Relaxed structures: Pd2P

The amount of Te in Pd2P was varied, by putting it in place of one P atom (9-fold site) in cells of 36, 24 and 12 atoms. In each cell the atoms and the lattice relaxed.

Te substituting for P (9-fold site) in Pd2P (Cmc21), 8.33% Te, relaxed in PBEsol:
36
Lattice="-3.2403 0.0222 6.4335 -6.4715 0.043 -6.4287 4.911 -8.4055 -0.003" pbc="T T T"
Te -4.842 -0.981 -4.811
Pd -3.008 -2.869 -4.312
Pd -1.482 -7.582 -3.21
Pd -3.208 -5.327 -3.206
Pd -4.75 -1.505 -2.307
Pd -1.736 -1.408 -2.347
P -3.188 -3.358 -1.889
P -6.451 -3.308 -1.811
P -0.002 -3.345 -1.844
P -3.195 -7.256 -1.556
P 0.076 -7.494 -1.427
Pd -1.374 -5.664 -1.062
Pd -4.976 -5.725 -1.006
Pd 1.68 -5.695 -1.013
Pd -4.73 -3.171 -0.15
Pd -6.217 -0.698 -0.163
Pd -1.648 -3.129 -0.149
Pd 1.606 -3.095 -0.131
Pd -0.247 -0.663 -0.146
Pd -3.215 -0.735 0.023
Pd -3.136 -6.85 0.786
Pd 0.074 -6.972 0.933
Pd 3.213 -6.988 1.002
P -1.517 -5.022 1.342
P -4.843 -5.023 1.395
P 1.701 -5.03 1.412
P -4.822 -0.869 1.782
P -1.648 -0.813 1.864
Pd -3.21 -2.577 2.238
Pd -0.318 -2.719 2.253
Pd -3.144 -5.196 3.024
Pd 0.054 -5.234 3.09
Pd 1.536 -7.656 3.229
Pd -1.584 -7.542 3.261
Pd -1.642 -1.224 4.223
P -0.035 -7.51 5.044

Te substituting for P (9-fold site) in Pd2P (Cmc21), 8.33% Te, relaxed in HSE06:
36
Lattice="-3.2514 0.0518 6.447 -6.4946 0.0468 -6.4424 4.9565 -8.5062 -0.0268" pbc="T T T"
Te -4.854 -1.019 -4.827
Pd -2.99 -2.856 -4.345
Pd -3.189 -5.344 -3.264
Pd -1.476 -7.667 -3.204
Pd -4.794 -1.54 -2.319
Pd -1.734 -1.403 -2.347
P -3.179 -3.352 -1.925
P 0.02 -3.378 -1.855
P -6.45 -3.366 -1.823
P -3.189 -7.304 -1.589
P 0.068 -7.536 -1.441
Pd -1.362 -5.712 -1.086
Pd -4.964 -5.781 -1.029
Pd 1.728 -5.77 -1.029
Pd -4.726 -3.213 -0.186
Pd -1.641 -3.16 -0.182
Pd 1.644 -3.139 -0.166
Pd -6.229 -0.669 -0.143
Pd -0.24 -0.655 -0.111
Pd -3.229 -0.722 0.046
Pd -3.115 -6.93 0.766
Pd 0.09 -7.04 0.921
Pd 3.256 -7.083 1
P -1.501 -5.066 1.324
P -4.826 -5.064 1.375
P 1.739 -5.133 1.39
P -4.819 -0.859 1.787
P -1.662 -0.841 1.852
Pd -3.234 -2.579 2.24
Pd -0.34 -2.725 2.264
Pd 0.078 -5.272 3.049
Pd -3.131 -5.23 2.988
Pd 1.561 -7.709 3.238
Pd -1.592 -7.617 3.309
Pd -1.682 -1.195 4.223
P -0.004 -7.559 5.039

Te substituting for P (9-fold site) in Pd2P (Cmc21), 8.33% Te, relaxed in HISS:
36
Lattice="-3.2327 0.0595 6.4419 -6.4589 0.0464 -6.4381 4.9353 -8.4948 -0.0333" pbc="T T T"
Te -4.828 -1.023 -4.822
Pd -2.96 -2.843 -4.355
Pd -3.163 -5.329 -3.275
Pd -1.468 -7.667 -3.185
Pd -4.785 -1.552 -2.324
Pd -1.722 -1.405 -2.345
P 0.02 -3.366 -1.857
P -3.162 -3.343 -1.935
P -6.419 -3.362 -1.825
P -3.163 -7.3 -1.579
P 0.073 -7.508 -1.44
Pd -1.347 -5.697 -1.091
Pd -4.924 -5.77 -1.037
Pd 1.732 -5.766 -1.041
Pd -4.7 -3.204 -0.2
Pd -1.637 -3.15 -0.194
Pd 1.637 -3.141 -0.169
Pd -6.196 -0.639 -0.139
Pd -0.232 -0.64 -0.106
Pd -3.218 -0.702 0.046
Pd -3.088 -6.912 0.767
Pd 0.102 -7.014 0.925
Pd 3.251 -7.07 1.002
P -1.484 -5.039 1.325
P 1.74 -5.141 1.383
P -4.793 -5.043 1.369
P -4.793 -0.851 1.783
P -1.657 -0.848 1.841
Pd -0.35 -2.727 2.245
Pd -3.226 -2.57 2.223
Pd 0.089 -5.259 3.043
Pd -3.11 -5.219 2.977
Pd 1.571 -7.699 3.241
Pd -1.581 -7.616 3.313
Pd -1.679 -1.211 4.217
P 0.009 -7.535 5.024

Te substituting for P (9-fold site) in Pd2P (Cmc21), 12.5% Te, relaxed in PBEsol:
24
Lattice="6.5791 -0.0999 -0.0059 3.2953 -0.0595 -6.4396 1.5164 8.3408 0.011" pbc="T T T"
Pd 4.958 1.408 -5.717
Pd 8.122 1.278 -5.394
P 6.633 3.239 -5.064
P 3.255 3.247 -5.03
Te 6.439 7.223 -4.817
P 9.754 7.365 -4.575
Pd 8.354 5.439 -4.277
Pd 4.5 5.596 -4.01
Pd 4.948 3.005 -3.453
Pd 3.325 0.7 -3.212
Pd 6.399 0.684 -3.194
Pd 8.199 2.946 -3.22
Pd 6.478 6.637 -2.32
Pd 3.019 7.148 -2.208
P 8.236 4.963 -1.882
P 4.969 4.72 -1.743
P 1.59 1.148 -1.598
P 4.844 0.749 -1.413
Pd 3.478 2.665 -1.058
Pd 6.337 2.551 -1.013
Pd 3.253 5.239 -0.153
Pd 6.691 5.068 -0.104
Pd 5.044 7.526 -0.146
Pd 7.857 7.649 -0.138

Te substituting for P (9-fold site) in Pd2P (Cmc21), 12.5% Te, relaxed in r2SCAN:
24
Lattice="6.7624 -0.2098 -0.0363 3.4164 -0.1583 -6.446 1.4204 8.4132 0.0607" pbc="T T T"
Pd 5.066 1.337 -5.714
Pd 8.283 1.115 -5.395
P 6.78 3.07 -5.093
P 3.322 3.14 -5.017
Te 6.536 7.093 -4.863
P 9.961 7.269 -4.547
Pd 8.554 5.368 -4.314
Pd 4.496 5.652 -3.852
Pd 5.052 2.986 -3.481
Pd 8.382 2.85 -3.265
Pd 3.343 0.639 -3.186
Pd 6.488 0.602 -3.187
Pd 6.645 6.521 -2.309
Pd 2.865 7.232 -2.14
P 8.441 4.876 -1.899
P 5.142 4.637 -1.695
P 1.559 1.183 -1.609
P 4.918 0.67 -1.442
Pd 3.549 2.591 -1.085
Pd 6.44 2.476 -1.02
Pd 3.357 5.187 -0.194
Pd 6.912 4.981 -0.066
Pd 5.13 7.459 -0.144
Pd 7.906 7.704 -0.083

Te substituting for P (9-fold site) in Pd2P (Cmc21), 12.5% Te, relaxed in HSE06:
24
Lattice="6.6086 -0.1021 -0.0078 3.3118 -0.068 -6.4614 1.5213 8.4024 0.0201" pbc="T T T"
Pd 4.979 1.403 -5.748
Pd 8.153 1.266 -5.384
P 6.675 3.225 -5.088
P 3.277 3.263 -5.047
Te 6.461 7.255 -4.824
P 9.797 7.386 -4.595
Pd 8.394 5.498 -4.299
Pd 4.506 5.655 -4.012
Pd 4.976 3.037 -3.488
Pd 8.243 2.98 -3.256
Pd 3.341 0.684 -3.185
Pd 6.406 0.688 -3.172
Pd 6.508 6.675 -2.318
Pd 3.005 7.216 -2.211
P 8.288 5.015 -1.904
P 5.009 4.731 -1.73
P 1.588 1.172 -1.608
P 4.861 0.761 -1.401
Pd 3.505 2.67 -1.066
Pd 6.354 2.558 -1.013
Pd 3.272 5.268 -0.173
Pd 6.738 5.088 -0.121
Pd 5.064 7.603 -0.124
Pd 7.888 7.721 -0.109

Te substituting for P (9-fold site) in Pd2P (Cmc21), 12.5% Te, relaxed in HISS:
24
Lattice="6.5824 -0.1024 -0.0063 3.2972 -0.0751 -6.4443 1.5148 8.3908 0.0295" pbc="T T T"
Pd 4.957 1.4 -5.728
Pd 8.124 1.253 -5.353
P 6.655 3.2 -5.071
P 3.264 3.266 -5.023
Te 6.427 7.24 -4.798
P 9.757 7.352 -4.595
Pd 8.354 5.49 -4.296
Pd 4.482 5.642 -4.004
Pd 4.959 3.03 -3.477
Pd 3.326 0.667 -3.155
Pd 8.212 2.978 -3.249
Pd 6.38 0.684 -3.149
Pd 6.474 6.655 -2.306
Pd 2.98 7.188 -2.207
P 8.262 5.016 -1.899
P 4.995 4.705 -1.708
P 1.582 1.162 -1.596
P 4.846 0.77 -1.395
Pd 3.494 2.664 -1.06
Pd 6.328 2.558 -1.003
Pd 3.261 5.257 -0.168
Pd 6.714 5.083 -0.117
Pd 5.031 7.621 -0.115
Pd 7.858 7.721 -0.1

Te substituting for P (9-fold site) in Pd2P (Cmc21), 25% Te, relaxed in PBEsol:
12
Lattice="3.1529 0 0 0 -0.0834 6.5582 1.5765 -8.6901 0.1093" pbc="T T T"
Pd 3.153 -7.107 1.052
P 1.576 -5.146 1.625
Te 1.576 -1.034 1.649
Pd 3.153 -3.333 2.283
Pd 1.576 -8.052 3.451
Pd 3.153 -5.702 3.452
Pd 1.576 -1.842 4.147
P 3.153 -3.631 4.756
P 3.153 -7.523 5.176
Pd 1.576 -5.758 5.786
Pd 3.153 -0.43 5.981
Pd 1.576 -3.156 6.491

Te substituting for P (9-fold site) in Pd2P (Cmc21), 25% Te, relaxed in r2SCAN:
12
Lattice="3.2411 0 0 0 -0.1352 6.5765 1.6206 -8.7409 0.1775" pbc="T T T"
Pd 3.241 -7.151 1.165
Te 1.621 -1.068 1.642
P 1.621 -5.223 1.701
Pd 3.241 -3.377 2.254
Pd 3.241 -5.7 3.544
Pd 1.621 -8.093 3.551
Pd 1.621 -1.878 4.171
P 3.241 -3.611 4.763
P 3.241 -7.62 5.251
Pd 1.621 -5.94 5.865
Pd 3.241 -0.434 6.004
Pd 1.621 -3.281 6.475

Te substituting for P (9-fold site) in Pd2P (Cmc21), 25% Te, relaxed in HSE06:
12
Lattice="3.1675 0 0 0 -0.1296 6.624 1.5838 -8.7184 0.1713" pbc="T T T"
Pd 3.168 -7.132 1.166
P 1.584 -5.216 1.704
Te 1.584 -1.068 1.664
Pd 3.168 -3.385 2.254
Pd 1.584 -8.097 3.594
Pd 3.168 -5.691 3.553
Pd 1.584 -1.877 4.179
P 3.168 -3.63 4.789
P 3.168 -7.589 5.294
Pd 1.584 -5.876 5.904
Pd 3.168 -0.427 6.07
Pd 1.584 -3.217 6.505

Te substituting for P (9-fold site) in Pd2P (Cmc21), 25% Te, relaxed in HISS:
12
Lattice="3.1575 0 0 0 -0.1242 6.6384 1.5787 -8.666 0.1649" pbc="T T T"
Pd 3.157 -7.071 1.179
P 1.579 -5.187 1.706
Te 1.579 -1.065 1.67
Pd 3.157 -3.363 2.234
Pd 1.579 -8.059 3.603
Pd 3.157 -5.644 3.556
Pd 1.579 -1.868 4.191
P 3.157 -3.608 4.802
P 3.157 -7.545 5.291
Pd 1.579 -5.851 5.897
Pd 3.157 -0.394 6.099
Pd 1.579 -3.197 6.509
